Relaxed structures: CrRh

Films of CrRh with (100) faces were cut to different thicknesses. Each has the bulk's composition, and bare surfaces. The in-plane lattice was held at the bulk's, and all atoms relaxed.

CrRh (Cmmm), relaxed in PBEsol:
{"group": "Cmmm", "cell": {"a": 5.722, "b": 6.549, "c": 2.661}, "sites": [["Cr", "4g", 0.1891, 0, 0], ["Rh", "4j", 0, 0.2952, 0.5]]}

CrRh (Cmmm), relaxed in r2SCAN+rVV10:
{"group": "Cmmm", "cell": {"a": 5.7, "b": 6.604, "c": 2.663}, "sites": [["Cr", "4g", 0.1895, 0, 0], ["Rh", "4j", 0, 0.2951, 0.5]]}

The (100) surface of CrRh (Cmmm), 5.7 Å film, relaxed in r2SCAN (doubtful):
8
Lattice="6.6201 0 0 0 2.67 0 0 0 18.0244" pbc="T T F"
Cr 3.31 0 6.583
Rh 1.418 1.335 7.483
Rh 5.202 1.335 7.483
Cr 3.31 0 8.65
Cr 0 0 9.374
Rh 1.892 1.335 10.542
Rh 4.728 1.335 10.542
Cr 0 0 11.442

The (100) surface of CrRh (Cmmm), 5.7 Å film, relaxed in PBEsol:
8
Lattice="6.549 0 0 0 2.6609 0 0 0 18.0244" pbc="T T F"
Cr 3.275 0 6.578
Rh 1.397 1.33 7.486
Rh 5.152 1.33 7.486
Cr 3.275 0 8.662
Cr 0 0 9.362
Rh 1.877 1.33 10.538
Rh 4.672 1.33 10.538
Cr 0 0 11.446

The (100) surface of CrRh (Cmmm), 5.7 Å film, relaxed in r2SCAN+rVV10:
8
Lattice="6.6054 0 0 0 2.6629 0 0 0 18.0244" pbc="T T F"
Cr 3.303 0 6.583
Rh 1.411 1.331 7.487
Rh 5.194 1.331 7.487
Cr 3.303 0 8.653
Cr 0 0 9.372
Rh 1.892 1.331 10.537
Rh 4.714 1.331 10.537
Cr 0 0 11.441

The (100) surface of CrRh (Cmmm), 8.6 Å film, relaxed in r2SCAN (doubtful):
12
Lattice="6.6201 0 0 0 2.67 0 0 0 20.8851" pbc="T T F"
Cr 3.31 0 6.545
Rh 1.408 1.335 7.492
Rh 5.212 1.335 7.492
Cr 3.31 0 8.624
Cr 0 0 9.334
Rh 1.939 1.335 10.443
Rh 4.681 1.335 10.443
Cr 0 0 11.551
Cr 3.31 0 12.261
Rh 1.408 1.335 13.393
Rh 5.212 1.335 13.393
Cr 3.31 0 14.34

The (100) surface of CrRh (Cmmm), 8.6 Å film, relaxed in PBEsol:
12
Lattice="6.549 0 0 0 2.6609 0 0 0 20.8851" pbc="T T F"
Cr 3.275 0 6.534
Rh 1.399 1.33 7.502
Rh 5.15 1.33 7.502
Cr 3.275 0 8.636
Cr 0 0 9.319
Rh 1.914 1.33 10.443
Rh 4.635 1.33 10.443
Cr 0 0 11.566
Cr 3.275 0 12.249
Rh 1.399 1.33 13.383
Rh 5.15 1.33 13.383
Cr 3.275 0 14.351

The (100) surface of CrRh (Cmmm), 8.6 Å film, relaxed in r2SCAN+rVV10:
12
Lattice="6.6054 0 0 0 2.6629 0 0 0 20.8851" pbc="T T F"
Cr 3.303 0 6.549
Rh 1.403 1.331 7.503
Rh 5.203 1.331 7.503
Cr 3.303 0 8.631
Cr 0 0 9.334
Rh 1.936 1.331 10.443
Rh 4.67 1.331 10.443
Cr 0 0 11.551
Cr 3.303 0 12.254
Rh 1.403 1.331 13.382
Rh 5.203 1.331 13.382
Cr 3.303 0 14.336

The (100) surface of CrRh (Cmmm), 11.4 Å film, relaxed in r2SCAN (doubtful):
16
Lattice="6.6201 0 0 0 2.67 0 0 0 23.7458" pbc="T T F"
Cr 3.31 0 6.531
Rh 1.44 1.335 7.52
Rh 5.18 1.335 7.52
Cr 3.31 0 8.644
Cr 0 0 9.292
Rh 1.943 1.335 10.461
Rh 4.677 1.335 10.461
Cr 0 0 11.511
Cr 3.31 0 12.235
Rh 1.367 1.335 13.285
Rh 5.253 1.335 13.285
Cr 3.31 0 14.454
Cr 0 0 15.102
Rh 1.87 1.335 16.226
Rh 4.75 1.335 16.226
Cr 0 0 17.215

The (100) surface of CrRh (Cmmm), 11.4 Å film, relaxed in PBEsol:
16
Lattice="6.549 0 0 0 2.6609 0 0 0 23.7458" pbc="T T F"
Cr 3.275 0 6.525
Rh 1.419 1.33 7.515
Rh 5.13 1.33 7.515
Cr 3.275 0 8.651
Cr 0 0 9.288
Rh 1.923 1.33 10.463
Rh 4.626 1.33 10.463
Cr 0 0 11.508
Cr 3.275 0 12.237
Rh 1.352 1.33 13.282
Rh 5.197 1.33 13.282
Cr 3.275 0 14.458
Cr 0 0 15.095
Rh 1.855 1.33 16.231
Rh 4.694 1.33 16.231
Cr 0 0 17.22

The (100) surface of CrRh (Cmmm), 11.4 Å film, relaxed in r2SCAN+rVV10:
16
Lattice="6.6054 0 0 0 2.6629 0 0 0 23.7458" pbc="T T F"
Cr 3.303 0 6.54
Rh 1.434 1.331 7.533
Rh 5.171 1.331 7.533
Cr 3.303 0 8.655
Cr 0 0 9.298
Rh 1.94 1.331 10.464
Rh 4.666 1.331 10.464
Cr 0 0 11.515
Cr 3.303 0 12.231
Rh 1.363 1.331 13.282
Rh 5.242 1.331 13.282
Cr 3.303 0 14.448
Cr 0 0 15.091
Rh 1.869 1.331 16.212
Rh 4.737 1.331 16.212
Cr 0 0 17.206
